LiAg2Sn (Pm-3m)

LiAg2Sn was derived from LiPd2Sn (Fm-3m) by replacing Pd by Ag, then rearranging the Li and Sn atoms into a pattern of space group Pm-3m.

The geometry is from r2SCAN (our DFT code, 500 eV cutoff) under symmetry constraints. Values from PBEsol (our DFT code) and the machine-learned potential MACE-MPA-0 follow a separate relaxation.

Computing times, on virtual CPUs of a shared Intel Xeon (Granite Rapids) server
Method | k-points | One run
r2SCAN (our DFT code) | 5×5×5 | 77 s on 1 CPU
r2SCAN (VASP) | 5×5×5 | not given
PBEsol (our DFT code) | 5×5×5 | 55 s on 1 CPU
LAK (VASP) | 5×5×5 | not given
MACE-MPA-0 | n/a | under 1 s on 1 CPU
One run is the wall time to compute the 16-atom cell from scratch, at fixed geometry with those k-points, plus any analysis of its bands, orbitals and charges, which differs between methods.

The density of states is a broadened average over interpolated bands, and can be 20% or more from the value at the Fermi level itself.

Method | Formation energy (eV/atom) | Volume per atom (Å³) | Bulk modulus (GPa) | Density of states within 0.4 eV of E_F (states/eV per atom)
r2SCAN | −0.116 | 18.17 | n/a | 0.20
PBEsol | −0.187 | 17.60 | 70 | 0.21
MACE-MPA-0 | −0.167 | 18.65 | 55 | n/a

It has no band gap in r2SCAN. With 7×7×7 k-points in place of 5×5×5, r2SCAN gives a density of states within 0.4 eV of E_F of 0.23 states/eV per atom.

A sample of this composition has been made, with a cell that fits Fm-3m (Wu et al., 2003).

At 0 K, MACE-MPA-0 finds no imaginary vibration at the zone centre. In r2SCAN another ordering, of space group Fm-3m, lies 76 meV/atom lower.

The crystal is cubic (Pm-3m). Its primitive cell in extended XYZ format, in Å:
16
Lattice="0 0 -6.6242 0 -6.6242 0 -6.6242 0 0" pbc="T T T"
Li -3.312 -3.312 -3.312
Li 0 0 -3.312
Li 0 -3.312 0
Li 0 -3.312 -3.312
Sn -3.312 0 0
Sn 0 0 0
Sn -3.312 -3.312 0
Sn -3.312 0 -3.312
Ag -1.511 -1.801 -1.801
Ag -5.114 -4.823 -1.801
Ag -5.114 -1.801 -4.823
Ag -1.511 -4.823 -4.823
Ag -5.114 -4.823 -4.823
Ag -1.511 -1.801 -4.823
Ag -1.511 -4.823 -1.801
Ag -5.114 -1.801 -1.801